Relaxed structures: HfZrSe4

Biaxial strain was applied to HfZrSe4 in the (100) plane. Positive strain is tensile. Indices refer to the conventional cell of the ordered crystal (C2/m). On the hexagonal axes of the simpler crystal in which Zr and Hf aren't told apart, (100) is of the type {0001}. The atoms and the rest of the lattice relaxed, so that the only stress is the imposed one.

HfZrSe4 (C2/m), +0.5% biaxial strain in the (100) plane, relaxed in PBE+D3(BJ):
{"group": "C2/m", "cell": {"a": 13.721, "b": 3.751, "c": 6.484, "beta": 118.16}, "sites": [["Hf", "2a", 0, 0, 0], ["Se", "4i", 0.1307, 0.5, 0.9661], ["Se", "4i", 0.1311, 0, 0.4623], ["Zr", "2d", 0, 0.5, 0.5]]}

HfZrSe4 (C2/m), +1% biaxial strain in the (100) plane, relaxed in PBE+D3(BJ):
{"group": "C2/m", "cell": {"a": 13.715, "b": 3.769, "c": 6.516, "beta": 118.33}, "sites": [["Hf", "2a", 0, 0, 0], ["Se", "4i", 0.1303, 0.5, 0.9657], ["Se", "4i", 0.1307, 0, 0.4619], ["Zr", "2d", 0, 0.5, 0.5]]}

HfZrSe4 (C2/m), +1.5% biaxial strain in the (100) plane, relaxed in PBE+D3(BJ):
{"group": "C2/m", "cell": {"a": 13.708, "b": 3.788, "c": 6.548, "beta": 118.5}, "sites": [["Hf", "2a", 0, 0, 0], ["Se", "4i", 0.1299, 0.5, 0.9653], ["Se", "4i", 0.1302, 0, 0.4614], ["Zr", "2d", 0, 0.5, 0.5]]}

HfZrSe4 (C2/m), +1.5% biaxial strain in the (100) plane, other dimensions held, relaxed in PBE+D3(BJ):
{"group": "C2/m", "cell": {"a": 13.772, "b": 3.788, "c": 6.548, "beta": 118.35}, "sites": [["Hf", "2a", 0, 0, 0], ["Se", "4i", 0.1292, 0.5, 0.9647], ["Se", "4i", 0.1296, 0, 0.4608], ["Zr", "2d", 0, 0.5, 0.5]]}
